Orthorhombic TiNbW2N4 from first principles

The starting structure is that of NbN (P-6m2), with 1/2 of the Nb replaced by W and 1/4 of the Nb replaced by Ti in one ordered arrangement.

r2SCAN: meta-GGA DFT (our DFT code), gave the structure
HSE06: hybrid DFT (our DFT code), relaxed for itself

Computing times, on virtual CPUs of a shared AMD EPYC server
Method | k-points | One run
r2SCAN (our DFT code) | 13×8×8 | 93 s on 1 CPU
r2SCAN+SOC (our DFT code) | 13×8×8 | 68 s on 2 CPUs
HSE06 (our DFT code) | 11×7×7 | 51 s on 6 CPUs
PBEsol+DMFT (w2dynamics) | 14×8×8 | not given
One run is the wall time to compute the 8-atom cell from scratch, at fixed geometry with those k-points, plus any analysis of its bands, orbitals and charges, which differs between methods. DMFT's k-points and times are for primitive cells, which can have fewer atoms, and one run covers its bands and all the iterations of its loop.

The resistivity is only the part that phonons cause in a perfect, ordered crystal, by the Boltzmann equation with harmonic phonons and no thermal expansion. In tests, half of 74 compounds measured 1.1 to 2 times r2SCAN's value, or 1.2 to 2.1 times PBEsol's, in part from their defects. A quarter measured more, carbides often several times as much, and a few about a third less than was computed. Spin-orbit coupling is left out, and can matter with W: in tests with Ta, W, Re, Ir and Pt, leaving it out put the resistivity 4 to 36% low. The mean over directions is the inverse of the mean conductivity, and is near a polycrystal's value. HSE06 tends to make a metal's bands too wide and its moments too large, so a GGA is often nearer to measurement.

Formation energy (eV/atom): r2SCAN gives −1.004, HSE06 gives −0.920
Volume per atom (Å³): r2SCAN gives 10.15, HSE06 gives 9.99
Resistivity from phonons at 300 K (mean over directions), in μΩ cm: r2SCAN gives 27.5

It has no band gap in r2SCAN, and the states at the Fermi level are mainly W d, Ti d and Nb d. It has none in HSE06 either. Local-orbital PBEsol in the program SIESTA disagrees on the formation energy, giving −1.311 eV/atom. Dynamical mean-field theory (PBEsol+DMFT in w2dynamics; U = 3.1 eV and J = 0.48 eV on Nb d; U = 4.6 eV and J = 0.57 eV on Ti d; a static U of 6 eV on N p) describes the paramagnet at 600 K. Such results depend on U and J, and some true Mott insulators stay metals. The paramagnet is a Fermi liquid. It has a mass enhancement of 1.0 and no large unscreened d moment.

At 0 K, r2SCAN finds no imaginary vibration in a supercell of 160 atoms.

The crystal is orthorhombic (Amm2). Its primitive cell in fractional coordinates:
a, b, c = 2.881, 5.737, 5.737 Å; α, β, γ = 58.93°, 90°, 90°
N 0 0.3305 0.839
N 0.5 0.0748 0.5882
N 0 0.839 0.3305
N 0.5 0.5882 0.0748
Ti 0.5 0.6683 0.6683
Nb 0 0.4168 0.4168
W 0.5 0.1652 0.1652
W 0 0.9171 0.9171